Relaxed structures: In4As3Sb

In In4As3Sb, every As atom was replaced by N or P. Each began in the structure of In4As3Sb, and the atoms and the lattice relaxed within its symmetry.

In4N3Sb (P3m1), unstable to distortion according to a learned potential, relaxed in PBE:
{"group": "P3m1", "cell": {"a": 3.514, "c": 15.273}, "sites": [["In", "1a", 0, 0, 0.1815], ["In", "1a", 0, 0, 0.7953], ["In", "1c", "2/3", "1/3", 0.6005], ["In", "1c", "2/3", "1/3", 0.9872], ["N", "1a", 0, 0, 0.938], ["N", "1c", "2/3", "1/3", 0.1297], ["N", "1c", "2/3", "1/3", 0.7462], ["Sb", "1a", 0, 0, 0.3725]]}

In4P3Sb (P3m1), held on the lattice of In4As3Sb, relaxed in PBE:
{"group": "P3m1", "cell": {"a": 4.446, "c": 14.62}, "sites": [["In", "1a", 0, 0, 0.2329], ["In", "1a", 0, 0, 0.7561], ["In", "1c", "2/3", "1/3", 0.5183], ["In", "1c", "2/3", "1/3", 0.9942], ["P", "1a", 0, 0, 0.9379], ["P", "1c", "2/3", "1/3", 0.1767], ["P", "1c", "2/3", "1/3", 0.6989], ["Sb", "1a", 0, 0, 0.436]]}
